In5Ga2P3As4 (R3m)

In5Ga2P3As4 was built from In5Ga2P3Sb4 (R3m; itself made from InSb by substitution) by replacing Sb by As.

Method
The geometry is from r2SCAN (500 eV cutoff) under symmetry constraints. Values from the hybrid HSE06 follow a separate relaxation.

Computing times, on virtual CPUs of a shared AMD EPYC server
Method | k-points | One run
r2SCAN | 8×8×8 | 2.3 min on 4 CPUs
HSE06 | 8×8×8 | 3.6 min on 16 CPUs
Hartree-Fock | 4×4×4 | 3.2 min on 6 CPUs
One run is the wall time to compute the 14-atom cell from scratch, at fixed geometry with those k-points, plus any analysis of its bands, orbitals and charges, which differs between methods. Semilocal runs correct the energies, forces and stresses of Hartree-Fock for a coarse k-mesh, and a single run's time leaves them out.

The formation energy's elemental references include orthorhombic P. For the thermal conductivity, force constants were fitted to randomly displaced supercells, with k-meshes of their own, for the phonons' Boltzmann equation with three-phonon, four-phonon and isotope scattering. The crystal is perfect, ordered and at its 0 K volume, and conduction and scattering by electrons are left out. With r2SCAN or PBEsol, half of about 90 measured crystals came within a fifth and nine in ten within a factor of 2, not counting the softest and most anharmonic, for which no value is given. Where a gap was too narrow for Born charges, long-range dipole forces are left out, which in tests changed a value by up to about 10%. A random alloy can conduct several times less than an ordered one, and tens of times less if its masses differ widely. A learned potential lacks long-range dipole forces, and is typically 10 to 25% from DFT.

Structure
The crystal is trigonal (R3m). Its primitive cell in extended XYZ format, in Å:
14
Lattice="4.1659 0 0 -2.083 -3.6078 0 0 2.4052 -23.9427" pbc="T T T"
P 2.083 -1.203 -6.005
P 0 -2.405 -9.435
P 0 0 -23.3
Ga 0 0 -0.042
Ga 0 0 -10.119
In 2.083 -1.203 -3.456
In 0 -2.405 -6.869
In 2.083 -1.203 -13.534
In 2.083 1.203 -17.135
In 0 0 -20.738
As 0 0 -2.49
As 0 0 -12.568
As 2.083 -1.203 -16.161
As 2.083 1.203 -19.762

Stability
At 0 K, r2SCAN finds no imaginary vibration at the zone centre.

Properties
Band gap (eV): r2SCAN gives 0.15, HSE06 gives 0.46
Formation energy (eV/atom): r2SCAN gives −0.364, HSE06 gives −0.340
Volume per atom (Å³): r2SCAN gives 25.70, HSE06 gives 25.72
Mean lattice thermal conductivity at 300 K (W/(m K)): r2SCAN gives 15.1

The r2SCAN gap is so narrow that the bands may be crossed or inverted. Hartree-Fock typically makes a semiconductor's gap 5.9 eV too wide. Hartree-Fock in a DFT program disagrees on the band gap, giving 5.85 eV. PBEsol in a DFT program disagrees on the formation energy, giving −0.200 eV/atom.